Relaxed structures: TiO2

In TiO2, a fraction x of the Ti atoms was replaced by Si. Every composition used one cell of 12 atoms with 4 of these sites, and the atoms and the lattice relaxed.

Ti3SiO8 (Immm), unstable to distortion according to a learned potential, relaxed in r2SCAN (VASP):
{"group": "Immm", "cell": {"a": 5.805, "b": 6.336, "c": 6.369}, "sites": [["O", "4i", 0, 0, 0.2944], ["O", "4j", 0, 0.5, 0.1988], ["O", "8n", 0.2278, 0.1878, 0], ["Si", "2a", 0, 0, 0], ["Ti", "2b", 0, 0.5, 0.5], ["Ti", "4f", 0.2499, 0.5, 0]]}

TiSiO4 (I41md), unstable to distortion according to a learned potential, relaxed in LDA+U (SIESTA):
{"group": "I4_1md", "cell": {"a": 6.151, "c": 5.728}, "sites": [["O", "8b", 0, 0.1911, 0.5226], ["O", "8b", 0, 0.1949, 0.9794], ["Si", "4a", 0, 0, 0.7465], ["Ti", "4a", 0, 0, 0.2495]]}

TiSi3O8 (Immm), relaxed in r2SCAN (VASP):
{"group": "Immm", "cell": {"a": 5.516, "b": 6.011, "c": 6.128}, "sites": [["O", "4i", 0, 0, 0.1888], ["O", "4j", 0, 0.5, 0.3142], ["O", "8n", 0.2309, 0.2007, 0.5], ["Si", "2c", 0, 0, 0.5], ["Si", "4e", 0.2467, 0.5, 0.5], ["Ti", "2d", 0, 0.5, 0]]}

SiO2 (P42/mnm), relaxed in r2SCAN (VASP):
{"group": "P4_2/mnm", "cell": {"a": 4.183, "c": 2.673}, "sites": [["O", "4f", 0.194, 0.806, 0.5], ["Si", "2a", 0, 0, 0]]}

SiO2 (P42/mnm), relaxed in LDA+U (SIESTA):
{"group": "P4_2/mnm", "cell": {"a": 4.154, "c": 2.673}, "sites": [["O", "4f", 0.1943, 0.8056, 0.5], ["Si", "2a", 0, 0, 0]]}
